Computed properties of Mg2Mn2Te3Se (Fmm2)

This crystal was built from MgMnTe2 (P-4m2) by replacing 25% of the Te by Se in an ordered pattern.

VASP relaxed the cell in PBEsol, with PBE PAW potentials (Mg, Mn_pv, Se, Te), a 500 eV cutoff, Gaussian smearing of 0.02 eV. That geometry also served for G0W0@r2SCAN (VASP).

Computing times, on virtual CPUs of a shared AMD EPYC server
Method | k-points | One run
PBEsol (VASP) | 4×4×4 | not given
CAM-B3LYP (VASP) | 2×2×2 | not given
HSE06 (VASP) | 2×2×2 | not given
G0W0@r2SCAN (VASP) | 2×2×2 | not given
evGW0@r2SCAN (VASP) | 2×2×2 | not given
PBEsol+DMFT (w2dynamics) | 6×6×6 | 14 min on 8 CPUs
One run is the wall time to compute the 8-atom cell from scratch, at fixed geometry with those k-points, plus any analysis of its bands, orbitals and charges, which differs between methods. DMFT's k-points and times are for primitive cells, which can have fewer atoms, and one run covers its bands and all the iterations of its loop.

The G0W0@r2SCAN gap is rough, as its basis and k-mesh aren't fully converged. Spin-orbit coupling is left out of the properties listed below, though the crystal holds Te. The formation energy's elemental references include antiferromagnetic fcc Mn. Bulk Mg2Mn2Te3Se was computed with parallel spins. At its relaxed geometry under PBEsol, one antiparallel start ends about 130 meV per magnetic atom lower, so the moment, gap and stability given are not the ground state's.

The crystal is orthorhombic (Fmm2). Its primitive cell in extended XYZ format, in Å:
8
Lattice="-4.4167 4.4096 0 -4.4167 -4.4096 0 4.4167 0 6.1703" pbc="T T T"
Mg -4.417 -4.294 0.073
Mg -4.417 -0.116 0.073
Mn -2.326 -2.205 3.012
Mn -2.091 2.205 3.012
Se -4.417 -2.205 1.599
Te -4.417 2.205 1.62
Te 2.208 0 4.561
Te -2.208 0 4.561

At 0 K, PBEsol finds no imaginary vibration at the zone centre. Its PBEsol energy of mixing from MgMnTe2 and MgMnSe2 in the P-4m2 structure is +6 meV/atom.

Band gap (eV): PBEsol gives 0.59, G0W0@r2SCAN gives 2.52
Formation energy (eV/atom): PBEsol gives −0.438
Spin moment per atom (μB): PBEsol gives 1.25
Volume per atom (Å³): PBEsol gives 30.04

In PBEsol the valence edge is mainly Te p and Mn d; the conduction edge is mainly Mn d. The self-consistent evGW0@r2SCAN in the program VASP gives a band gap of 2.65 eV. CAM-B3LYP typically makes a semiconductor's gap 2.5 eV too wide. The hybrid CAM-B3LYP in the program VASP disagrees on the band gap, giving 4.79 eV. Dynamical mean-field theory (PBEsol+DMFT in w2dynamics; U = 6 eV and J = 0.76 eV on Mn d; a static U of 3 eV on Se p and 2 eV on Te p) describes the paramagnet at 600 K. Such results depend on U and J, and a gap is typically 0.6 eV off. The paramagnet is an insulator, whose gap is set by a wide band with few states. It has a gap of about 2.4 eV and unscreened d moments of up to 4.8 μB.